Relaxed structures: Ti2PbC

Biaxial strain was applied to Ti2PbC in the (0001) plane. Positive strain is tensile. Indices refer to the conventional cell of the ordered crystal (P63/mmc). The atoms and the rest of the lattice relaxed, so that the only stress is the imposed one.

Ti2PbC (P63/mmc), -1.5% biaxial strain in the (0001) plane, relaxed in PBEsol (GPAW):
{"group": "P6_3/mmc", "cell": {"a": 3.138, "c": 13.932}, "sites": [["C", "2a", 0, 0, 0], ["Pb", "2d", "1/3", "2/3", 0.75], ["Ti", "4f", "1/3", "2/3", 0.0786]]}

Ti2PbC (P63/mmc), -0.75% biaxial strain in the (0001) plane, relaxed in PBEsol (GPAW):
{"group": "P6_3/mmc", "cell": {"a": 3.162, "c": 13.876}, "sites": [["C", "2a", 0, 0, 0], ["Pb", "2d", "1/3", "2/3", 0.75], ["Ti", "4f", "1/3", "2/3", 0.0783]]}

Ti2PbC (P63/mmc), +0.75% biaxial strain in the (0001) plane, relaxed in PBEsol (GPAW):
{"group": "P6_3/mmc", "cell": {"a": 3.21, "c": 13.767}, "sites": [["C", "2a", 0, 0, 0], ["Pb", "2d", "1/3", "2/3", 0.75], ["Ti", "4f", "1/3", "2/3", 0.0778]]}

Ti2PbC (P63/mmc), +1.5% biaxial strain in the (0001) plane, relaxed in PBEsol (GPAW):
{"group": "P6_3/mmc", "cell": {"a": 3.234, "c": 13.716}, "sites": [["C", "2a", 0, 0, 0], ["Pb", "2d", "1/3", "2/3", 0.75], ["Ti", "4f", "1/3", "2/3", 0.0775]]}

Ti2PbC (P63/mmc), +1.5% biaxial strain in the (0001) plane, other dimensions held, relaxed in PBEsol (GPAW):
{"group": "P6_3/mmc", "cell": {"a": 3.234, "c": 13.819}, "sites": [["C", "2a", 0, 0, 0], ["Pb", "2d", "1/3", "2/3", 0.75], ["Ti", "4f", "1/3", "2/3", 0.0772]]}
